Relaxed structures: InAlN2

Films of InAlN2 were cut with (010) or (100) faces. Each has the bulk's composition, and bare surfaces. Indices refer to the conventional cell of the ordered crystal (Pna21). The in-plane lattice was held at the bulk's, and all atoms relaxed.

The (010) surface of InAlN2 (Pna21), 10.0 Å film, relaxed in HSE06 (VASP):
24
Lattice="5.3469 0 0 0 5.708 0 0 0 21.5665" pbc="T T F"
N 0.795 3.189 6.499
In 5.255 5.029 6.738
N 3.208 5.118 6.784
Al 2.517 3.459 6.903
N 3.194 2.264 8.146
Al 2.67 0.442 8.236
In 0.009 2.307 8.268
N 0.787 0.335 8.419
N 3.454 5.386 9.803
In 2.683 3.391 9.971
Al 5.341 5.274 9.963
N 0.51 3.443 10.092
N 0.51 0.589 11.474
In 2.683 0.537 11.595
Al 5.341 2.42 11.603
N 3.454 2.532 11.763
N 0.787 3.189 13.148
Al 2.67 3.296 13.33
In 0.009 5.161 13.299
N 3.194 5.118 13.42
Al 2.517 0.605 14.664
In 5.255 2.175 14.829
N 3.208 2.264 14.783
N 0.795 0.335 15.067

The (010) surface of InAlN2 (Pna21), 10.0 Å film, relaxed in PBEsol (VASP):
24
Lattice="5.3632 0 0 0 5.7146 0 0 0 21.5665" pbc="T T F"
N 0.794 3.183 6.482
In 5.268 5.032 6.74
N 3.215 5.135 6.768
Al 2.525 3.465 6.897
N 3.208 2.265 8.143
Al 2.679 0.444 8.235
In 0.008 2.314 8.265
N 0.792 0.338 8.421
N 3.467 5.391 9.803
In 2.689 3.392 9.969
Al 5.357 5.278 9.964
N 0.514 3.446 10.092
N 0.514 0.589 11.475
In 2.689 0.535 11.598
Al 5.357 2.42 11.603
N 3.467 2.534 11.764
N 0.792 3.195 13.145
Al 2.679 3.301 13.332
In 0.008 5.171 13.302
N 3.208 5.123 13.423
Al 2.525 0.607 14.67
In 5.268 2.175 14.827
N 3.215 2.277 14.798
N 0.794 0.326 15.084

The (010) surface of InAlN2 (Pna21), 10.0 Å film, relaxed in r2SCAN (VASP):
24
Lattice="5.3614 0 0 0 5.7146 0 0 0 21.5665" pbc="T T F"
N 0.8 3.188 6.482
In 5.274 5.043 6.717
N 3.214 5.122 6.78
Al 2.527 3.457 6.887
N 3.199 2.262 8.133
Al 2.676 0.442 8.231
In 0.007 2.313 8.261
N 0.794 0.333 8.421
N 3.468 5.397 9.795
In 2.689 3.394 9.969
Al 5.353 5.281 9.961
N 0.506 3.451 10.097
N 0.506 0.594 11.47
In 2.689 0.537 11.598
Al 5.353 2.424 11.606
N 3.468 2.539 11.771
N 0.794 3.19 13.145
Al 2.676 3.299 13.336
In 0.007 5.17 13.305
N 3.199 5.12 13.433
Al 2.527 0.6 14.68
In 5.274 2.186 14.849
N 3.214 2.265 14.787
N 0.8 0.331 15.084

The (100) surface of InAlN2 (Pna21), 8.6 Å film, relaxed in HSE06 (VASP):
24
Lattice="6.6322 0 0 0 5.3469 0 0 0 19.8942" pbc="T T F"
N 5.669 0.509 6.549
In 5.746 2.538 6.738
N 2.633 0.804 6.802
Al 2.501 2.537 7.047
In 0.837 0.014 7.472
Al 4.142 0.018 7.466
N 4.006 3.477 7.45
N 0.92 3.212 7.671
N 4.29 0.508 9.381
In 4.17 2.674 9.534
N 0.678 0.783 9.568
Al 0.808 2.656 9.555
N 5.954 3.456 10.326
Al 5.824 5.33 10.339
In 2.462 0 10.36
N 2.342 3.181 10.514
N 5.712 0.539 12.223
N 2.626 0.804 12.444
Al 2.49 2.692 12.428
In 5.795 2.688 12.423
Al 4.131 5.211 12.847
N 4 3.478 13.092
In 0.886 5.211 13.156
N 0.963 3.182 13.345
